Relaxed structures: AgInSe2

The amount of Zn in AgInSe2 was varied, by putting it in place of one Ag atom in cells of 32 and 16 atoms. In each cell the atoms and the lattice relaxed.

AgInSe2 (I-42d), relaxed in optB88-vdW (SIESTA):
{"group": "I-42d", "cell": {"a": 6.24, "c": 12.075}, "sites": [["Ag", "4a", 0, 0, 0], ["In", "4b", 0, 0, 0.5], ["Se", "8d", 0.2461, 0.75, 0.625]]}

Zn substituting for Ag in AgInSe2 (I-42d), 12.5% Zn, relaxed in r2SCAN (VASP):
{"group": "I-4", "cell": {"a": 8.644, "c": 24.026}, "sites": [["Ag", "2b", 0, 0, 0.5], ["Ag", "2c", 0, 0.5, 0.25], ["Ag", "2d", 0, 0.5, 0.75], ["Ag", "8g", 0.2444, 0.7514, 0.8772], ["In", "4e", 0, 0, 0.2533], ["In", "4f", 0, 0.5, 0.0022], ["In", "8g", 0.2431, 0.7494, 0.1263], ["Se", "8g", 0.0024, 0.2447, 0.1891], ["Se", "8g", 0.003, 0.2515, 0.4366], ["Se", "8g", 0.0031, 0.7488, 0.6853], ["Se", "8g", 0.0067, 0.2402, 0.9414], ["Zn", "2a", 0, 0, 0]]}

Zn substituting for Ag in AgInSe2 (I-42d), 12.5% Zn, relaxed in PBEsol (GPAW):
{"group": "I-4", "cell": {"a": 8.536, "c": 23.918}, "sites": [["Ag", "2b", 0, 0, 0.5], ["Ag", "2c", 0, 0.5, 0.25], ["Ag", "2d", 0, 0.5, 0.75], ["Ag", "8g", 0.2442, 0.7522, 0.8771], ["In", "4e", 0, 0, 0.2533], ["In", "4f", 0, 0.5, 0.0026], ["In", "8g", 0.2438, 0.7491, 0.1264], ["Se", "8g", 0.0001, 0.2483, 0.4366], ["Se", "8g", 0.0004, 0.254, 0.6854], ["Se", "8g", 0.0042, 0.2399, 0.941], ["Se", "8g", 0.0049, 0.2475, 0.189], ["Zn", "2a", 0, 0, 0]]}

Zn substituting for Ag in AgInSe2 (I-42d), 12.5% Zn, relaxed in optB88-vdW (SIESTA):
{"group": "I-4", "cell": {"a": 8.764, "c": 24.485}, "sites": [["Ag", "2b", 0, 0, 0.5], ["Ag", "2c", 0, 0.5, 0.25], ["Ag", "2d", 0, 0.5, 0.75], ["Ag", "8g", 0.2428, 0.7519, 0.8781], ["In", "4e", 0, 0, 0.2535], ["In", "4f", 0, 0.5, 0.0028], ["In", "8g", 0.243, 0.7485, 0.1271], ["Se", "8g", 0.0007, 0.7475, 0.6852], ["Se", "8g", 0.002, 0.2497, 0.4364], ["Se", "8g", 0.0052, 0.2456, 0.1891], ["Se", "8g", 0.0078, 0.2406, 0.9414], ["Zn", "2a", 0, 0, 0]]}

Zn substituting for Ag in AgInSe2 (I-42d), 25% Zn, relaxed in r2SCAN (VASP):
16
Lattice="-3.0372 3.0089 6.0515 3.0372 -3.0089 6.0515 6.1572 6.1006 0" pbc="T T T"
In 3.079 3.05 0.033
In 2.997 0.003 3.032
In 3.16 6.097 3.032
Se 1.523 1.536 4.541
Se 4.634 4.565 4.541
In 0 0 5.982
Ag 3.079 3.05 6.075
Se -1.576 1.564 7.462
Se 7.734 4.537 7.462
Se 4.626 1.598 7.647
Se 1.531 4.503 7.647
Ag 3.01 0.048 9.054
Ag 3.148 6.053 9.054
Se 1.409 1.455 10.652
Se 4.748 4.646 10.652
Zn 0 0 12.062

Zn substituting for Ag in AgInSe2 (I-42d), 25% Zn, relaxed in PBEsol (GPAW):
16
Lattice="-2.9988 2.9852 6.0154 2.9988 -2.9852 6.0154 6.0602 6.0331 0" pbc="T T T"
In 3.03 3.017 0.045
In 2.964 0.03 3.006
In 3.096 6.003 3.006
Se 1.511 1.56 4.519
Se 4.55 4.473 4.519
In 0 0 5.944
Ag 3.03 3.017 6.04
Se 1.569 -1.556 7.432
Se 4.492 7.589 7.432
Se 4.502 1.546 7.586
Se 1.559 4.487 7.586
Ag 2.956 0.003 9.009
Ag 3.104 6.03 9.009
Se 1.419 1.438 10.576
Se 4.641 4.596 10.576
Zn 0 0 11.993

Zn substituting for Ag in AgInSe2 (I-42d), 25% Zn, relaxed in optB88-vdW (SIESTA):
16
Lattice="-3.0886 3.0471 6.1813 3.0886 -3.0471 6.1813 6.2447 6.1611 0" pbc="T T T"
In 3.122 3.081 0.06
In 3.039 0.023 3.101
In 3.206 6.138 3.101
Se 1.536 1.592 4.632
Se 4.708 4.569 4.632
In 0 0 6.095
Ag 3.122 3.081 6.21
Se -1.6 1.584 7.622
Se 7.844 4.577 7.622
Se 4.669 1.601 7.811
Se 1.576 4.56 7.811
Ag 3.026 0.036 9.244
Ag 3.219 6.125 9.244
Se 1.442 1.485 10.879
Se 4.803 4.677 10.879
Zn 0 0 12.321
